Relaxed structures: HfTiO4

Biaxial strain was applied to HfTiO4 in the (100) plane. Positive strain is tensile. The atoms and the rest of the lattice relaxed, so that the only stress is the imposed one.

HfTiO4 (I-4m2), -1% biaxial strain in the (100) plane, relaxed in PBE (Quantum ESPRESSO):
{"group": "Imm2", "cell": {"a": 3.88, "b": 3.95, "c": 10.061}, "sites": [["Hf", "2a", 0, 0, 0.002], ["O", "2a", 0, 0, 0.2137], ["O", "2a", 0, 0, 0.7859], ["O", "2b", 0, 0.5, 0.0533], ["O", "2b", 0, 0.5, 0.4461], ["Ti", "2b", 0, 0.5, 0.2489]]}

HfTiO4 (I-4m2), -2% biaxial strain in the (100) plane, relaxed in PBE (Quantum ESPRESSO):
{"group": "Imm2", "cell": {"a": 3.84, "b": 3.98, "c": 9.96}, "sites": [["Hf", "2a", 0, 0, 0.004], ["O", "2a", 0, 0, 0.2151], ["O", "2a", 0, 0, 0.7844], ["O", "2b", 0, 0.5, 0.052], ["O", "2b", 0, 0.5, 0.4467], ["Ti", "2b", 0, 0.5, 0.2479]]}

HfTiO4 (I-4m2), -3% biaxial strain in the (100) plane, relaxed in PBE (Quantum ESPRESSO):
{"group": "Imm2", "cell": {"a": 3.801, "b": 4.009, "c": 9.858}, "sites": [["Hf", "2b", 0, 0.5, 0.0059], ["O", "2a", 0, 0, 0.0504], ["O", "2a", 0, 0, 0.4472], ["O", "2b", 0, 0.5, 0.2167], ["O", "2b", 0, 0.5, 0.7829], ["Ti", "2a", 0, 0, 0.2469]]}

HfTiO4 (I-4m2), -3% biaxial strain in the (100) plane, other dimensions held, relaxed in PBE (Quantum ESPRESSO):
{"group": "Imm2", "cell": {"a": 3.801, "b": 3.919, "c": 9.858}, "sites": [["Hf", "2a", 0, 0, 0.0035], ["O", "2a", 0, 0, 0.2168], ["O", "2a", 0, 0, 0.7833], ["O", "2b", 0, 0.5, 0.0512], ["O", "2b", 0, 0.5, 0.447], ["Ti", "2b", 0, 0.5, 0.2482]]}
